Relaxed structures: Nb4Ru5Zn

Films of Nb4Ru5Zn were cut with (110) or (101) faces. Each has the bulk's composition, and bare surfaces. Indices refer to the conventional cell of the ordered crystal (P4/mmm). On the cubic axes of the simpler crystal in which Zn and Nb aren't told apart, (110) is of the type {110} and (101) is of the type {510}. The in-plane lattice was held at the bulk's, and all atoms relaxed.

The (101) surface of Nb4Ru5Zn (P4/mmm), 12.3 Å film, relaxed in r2SCAN:
40
Lattice="15.6862 0 0 0 3.1577 0 0 0 24.7244" pbc="T T F"
Nb 1.745 0 6.618
Ru 9.211 1.579 6.746
Nb 4.36 0 7.139
Ru 12.331 1.579 7.307
Zn 7.373 0 7.74
Ru 15.54 1.579 7.865
Nb 10.355 0 8.158
Ru 2.75 1.579 8.511
Nb 13.526 0 8.779
Ru 5.668 1.579 8.944
Nb 0.866 0 9.617
Ru 8.633 1.579 9.585
Ru 11.678 1.579 10.162
Nb 4.085 0 10.307
Zn 6.855 0 10.774
Ru 14.695 1.579 10.836
Nb 9.697 0 11.293
Ru 2.106 1.579 11.516
Nb 12.844 0 11.999
Ru 5.107 1.579 12.11
Ru 7.999 1.579 12.614
Nb 0.262 0 12.726
Ru 11 1.579 13.208
Nb 3.409 0 13.431
Ru 14.097 1.579 13.889
Zn 6.251 0 13.95
Nb 9.021 0 14.417
Ru 1.428 1.579 14.562
Nb 12.24 0 15.108
Ru 4.473 1.579 15.139
Ru 7.439 1.579 15.78
Nb 15.266 0 15.946
Ru 10.356 1.579 16.214
Nb 2.751 0 16.567
Ru 13.252 1.579 16.86
Zn 5.733 0 16.985
Ru 0.775 1.579 17.418
Nb 8.747 0 17.586
Ru 3.896 1.579 17.978
Nb 11.361 0 18.106

The (101) surface of Nb4Ru5Zn (P4/mmm), 12.3 Å film, relaxed in PBEsol:
40
Lattice="15.5217 0 0 0 3.1456 0 0 0 24.7244" pbc="T T F"
Nb 1.684 0 6.677
Ru 9.148 1.573 6.763
Nb 4.341 0 7.198
Ru 12.212 1.573 7.34
Zn 7.308 0 7.713
Ru 15.347 1.573 7.875
Nb 10.261 0 8.192
Ru 2.732 1.573 8.508
Nb 13.385 0 8.824
Ru 5.637 1.573 8.958
Nb 0.867 0 9.636
Ru 8.529 1.573 9.589
Ru 11.555 1.573 10.18
Nb 4.033 0 10.321
Zn 6.784 0 10.787
Ru 14.543 1.573 10.839
Nb 9.598 0 11.294
Ru 2.096 1.573 11.517
Nb 12.711 0 12.016
Ru 5.062 1.573 12.11
Ru 7.906 1.573 12.614
Nb 0.258 0 12.708
Ru 10.873 1.573 13.208
Nb 3.371 0 13.431
Zn 6.185 0 13.937
Ru 13.947 1.573 13.885
Nb 8.935 0 14.403
Ru 1.414 1.573 14.544
Nb 12.102 0 15.088
Ru 4.44 1.573 15.136
Ru 7.331 1.573 15.767
Nb 15.105 0 15.9
Ru 10.237 1.573 16.217
Nb 2.708 0 16.532
Ru 13.144 1.573 16.849
Zn 5.66 0 17.011
Ru 0.757 1.573 17.385
Nb 8.627 0 17.527
Nb 11.285 0 18.047
Ru 3.821 1.573 17.962
